Relaxed structures: FeCo4Pt

The outermost plane of Co on both faces of a (10-10) film of FeCo4Pt was replaced by Mn, Ni or Pd. The film has 18 atoms in its cell. They relaxed, at the in-plane lattice that an earlier step gave it.

A (10-10) film of FeCo4Pt, about 10 Å thick, spin-polarized, relaxed in PBEsol:
18
Lattice="3.9859 0 0 0 5.0246 0 0 0 22.2041" pbc="T T F"
Co 0 1.186 6.609
Co 0 3.838 6.609
Pt 1.993 2.512 7.565
Fe 1.993 0 7.687
Co 0 1.212 8.809
Co 0 3.813 8.809
Co 1.993 1.199 9.944
Co 1.993 3.826 9.944
Fe 0 0 11.102
Pt 0 2.512 11.102
Co 1.993 1.199 12.26
Co 1.993 3.826 12.26
Co 0 1.212 13.395
Co 0 3.813 13.395
Fe 1.993 0 14.517
Pt 1.993 2.512 14.639
Co 0 1.186 15.595
Co 0 3.838 15.595

A (10-10) film of FeCo4Pt, about 10 Å thick, spin-polarized, relaxed in r2SCAN:
18
Lattice="3.9859 0 0 0 5.0246 0 0 0 22.2041" pbc="T T F"
Co 0 1.201 6.505
Co 0 3.823 6.505
Pt 1.993 2.512 7.456
Fe 1.993 0 7.617
Co 0 1.191 8.748
Co 0 3.834 8.748
Co 1.993 1.177 9.921
Co 1.993 3.848 9.921
Fe 0 0 11.102
Pt 0 2.512 11.102
Co 1.993 1.177 12.283
Co 1.993 3.848 12.283
Co 0 1.191 13.456
Co 0 3.834 13.456
Fe 1.993 0 14.587
Pt 1.993 2.512 14.748
Co 0 1.201 15.699
Co 0 3.823 15.699

A (10-10) film of FeCo4Pt, about 10 Å thick, with Mn for the outermost Co, spin-polarized, relaxed in PBEsol:
18
Lattice="3.9859 0 0 0 5.0246 0 0 0 21.9864" pbc="T T F"
Mn 0 1.234 6.321
Mn 0 3.79 6.321
Pt 1.993 2.512 7.514
Fe 1.993 0 7.603
Co 0 1.186 8.693
Co 0 3.838 8.693
Co 1.993 1.19 9.844
Co 1.993 3.835 9.844
Fe 0 0 10.993
Pt 0 2.512 10.993
Co 1.993 1.19 12.143
Co 1.993 3.835 12.143
Co 0 1.186 13.293
Co 0 3.838 13.293
Fe 1.993 0 14.384
Pt 1.993 2.512 14.472
Mn 0 1.234 15.666
Mn 0 3.79 15.666

A (10-10) film of FeCo4Pt, about 10 Å thick, with Mn for the outermost Co, spin-polarized, relaxed in r2SCAN:
18
Lattice="3.9859 0 0 0 5.0246 0 0 0 21.9864" pbc="T T F"
Mn 0 1.242 6.14
Mn 0 3.782 6.14
Fe 1.993 0 7.396
Pt 1.993 2.512 7.42
Co 0 1.127 8.62
Co 0 3.898 8.62
Co 1.993 1.171 9.821
Co 1.993 3.853 9.821
Fe 0 0 10.993
Pt 0 2.512 10.993
Co 1.993 1.171 12.165
Co 1.993 3.853 12.165
Co 0 1.127 13.366
Co 0 3.898 13.366
Fe 1.993 0 14.59
Pt 1.993 2.512 14.567
Mn 0 1.242 15.846
Mn 0 3.782 15.846

A (10-10) film of FeCo4Pt, about 10 Å thick, with Ni for the outermost Co, spin-polarized, relaxed in PBEsol:
18
Lattice="3.9859 0 0 0 5.0246 0 0 0 21.9864" pbc="T T F"
Ni 0 1.198 6.47
Ni 0 3.826 6.47
Pt 1.993 2.512 7.516
Fe 1.993 0 7.552
Co 0 1.194 8.702
Co 0 3.83 8.702
Co 1.993 1.194 9.84
Co 1.993 3.831 9.84
Fe 0 0 10.993
Pt 0 2.512 10.993
Co 1.993 1.194 12.146
Co 1.993 3.831 12.146
Co 0 1.194 13.284
Co 0 3.83 13.284
Fe 1.993 0 14.434
Pt 1.993 2.512 14.471
Ni 0 1.198 15.516
Ni 0 3.826 15.516

A (10-10) film of FeCo4Pt, about 10 Å thick, with Ni for the outermost Co, spin-polarized, relaxed in r2SCAN:
18
Lattice="3.9859 0 0 0 5.0246 0 0 0 21.9864" pbc="T T F"
Ni 0 1.206 6.369
Ni 0 3.818 6.369
Fe 1.993 0 7.34
Pt 1.993 2.512 7.458
Co 0 1.17 8.633
Co 0 3.855 8.633
Co 1.993 1.177 9.82
Co 1.993 3.847 9.82
Fe 0 0 10.993
Pt 0 2.512 10.993
Co 1.993 1.177 12.167
Co 1.993 3.847 12.167
Co 0 1.17 13.353
Co 0 3.855 13.353
Pt 1.993 2.512 14.528
Fe 1.993 0 14.647
Ni 0 1.206 15.617
Ni 0 3.818 15.617

A (10-10) film of FeCo4Pt, about 10 Å thick, with Pd for the outermost Co, spin-polarized, relaxed in PBEsol:
18
Lattice="3.9859 0 0 0 5.0246 0 0 0 21.9864" pbc="T T F"
Pd 0 1.241 6.227
Pd 0 3.783 6.227
Fe 1.993 0 7.634
Pt 1.993 2.512 7.602
Co 0 1.191 8.672
Co 0 3.834 8.672
Co 1.993 1.186 9.848
Co 1.993 3.838 9.848
Fe 0 0 10.993
Pt 0 2.512 10.993
Co 1.993 1.186 12.139
Co 1.993 3.838 12.139
Co 0 1.191 13.314
Co 0 3.834 13.314
Fe 1.993 0 14.353
Pt 1.993 2.512 14.384
Pd 0 1.241 15.759
Pd 0 3.783 15.759

A (10-10) film of FeCo4Pt, about 10 Å thick, with Pd for the outermost Co, spin-polarized, relaxed in r2SCAN:
18
Lattice="3.9859 0 0 0 5.0246 0 0 0 21.9864" pbc="T T F"
Pd 0 1.246 6.09
Pd 0 3.779 6.09
Fe 1.993 0 7.34
Pt 1.993 2.512 7.575
Co 0 1.154 8.585
Co 0 3.871 8.585
Co 1.993 1.159 9.829
Co 1.993 3.866 9.829
Fe 0 0 10.993
Pt 0 2.512 10.993
Co 1.993 1.159 12.157
Co 1.993 3.866 12.157
Co 0 1.154 13.402
Co 0 3.871 13.402
Pt 1.993 2.512 14.411
Fe 1.993 0 14.647
Pd 0 1.246 15.897
Pd 0 3.779 15.897
